Computed properties of KSrAu2Al2 (Cm)

KSrAu2Al2 was modelled from KEuAu2Al2 (Cm; itself made from SrZn2 by substitution) by replacing Eu by Sr.

Method
The DFT code relaxed the cell in PBE, with the DFT code's soft PAW datasets, plane waves to 420 eV, Gaussian smearing of 0.1 eV. A copy was also relaxed with the machine-learned potential PET-OMat-S.

Computing times, on virtual CPUs of a shared Intel Xeon (Granite Rapids) server
Method | k-points | One run
PBE | 9×9×7 | 2.3 min on 1 CPU
PET-OMat-S | n/a | under 1 s on 1 CPU
One run is the wall time to compute the 6-atom cell from scratch, at fixed geometry with those k-points, plus any analysis of its bands, orbitals and charges, which differs between methods.

The density of states is a broadened average over interpolated bands, and can be 20% or more from the value at the Fermi level itself.

Structure
The crystal is monoclinic (Cm). Its primitive cell in extended XYZ format, in Å:
6
Lattice="5.5862 -2.4717 -0.1034 5.5862 2.4717 -0.1034 -5.64 0 5.5759" pbc="T T T"
Al -1.406 0 2.366
Al 5.126 0 1.273
K 3.656 0 4.402
Sr 1.7 0 0.87
Au 7.244 0 2.828
Au 0.277 0 4.369

Stability
At 0 K, PET-OMat-S finds no imaginary vibration in a supercell of 48 atoms.

Properties
Method | Formation energy (eV/atom) | Volume per atom (Å³) | Bulk modulus (GPa) | Density of states at E_F (states/eV per atom)
PBE | −0.352 | 25.18 | n/a | 0.40
PET-OMat-S | −0.355 | 25.16 | 39 | n/a

It has no band gap in PBE. r2SCAN in a DFT program has no result, as it didn't converge within the allowed steps.